Crystal record: ScIrAs (P-62m)

ScIrAs was derived from ScIrP (P-62m) by replacing P by As.

The geometry is from PBEsol (420 eV cutoff) under symmetry constraints. Values from the machine-learned potential PET-MAD-S 1.6 follow a separate relaxation.

Computing times, on virtual CPUs of a shared Intel Xeon (Granite Rapids) server
Method | k-points | One run
PBEsol | 6×6×8 | 74 s on 1 CPU
PET-MAD-S 1.6 | n/a | under 1 s on 1 CPU
One run is the wall time to compute the 9-atom cell from scratch, at fixed geometry with those k-points, plus any analysis of its bands, orbitals and charges, which differs between methods.

PBEsol: This metal's phonons change too much with the k-mesh or smearing to give. The density of states is a broadened average over interpolated bands, and can be 20% or more from the value at the Fermi level itself.

Property | Method and value
Formation energy (eV/atom) | PBEsol gives −1.008, PET-MAD-S 1.6 gives −1.093
Volume per atom (Å³) | PBEsol gives 16.12, PET-MAD-S 1.6 gives 16.39
Bulk modulus (GPa) | PBEsol gives 179, PET-MAD-S 1.6 gives 155
Density of states at E_F (states/eV per atom) | PBEsol gives 0.57
Shear modulus (GPa) | PBEsol gives 80, PET-MAD-S 1.6 gives 65
Debye temperature from elasticity (K) | PBEsol gives 361, PET-MAD-S 1.6 gives 326

It has no band gap in PBEsol, and the states at the Fermi level are mainly Sc d and Ir d.

At 0 K, PET-MAD-S 1.6 finds no imaginary vibration in a supercell of 72 atoms.

Hexagonal, P-62m (No. 189), with a = 6.476 Å, c = 3.994 Å
As 2c (1/3, 2/3, 0), 1b (0, 0, 1/2)
Sc 3g (0, 0.4225, 1/2)
Ir 3f (0, 0.7536, 0)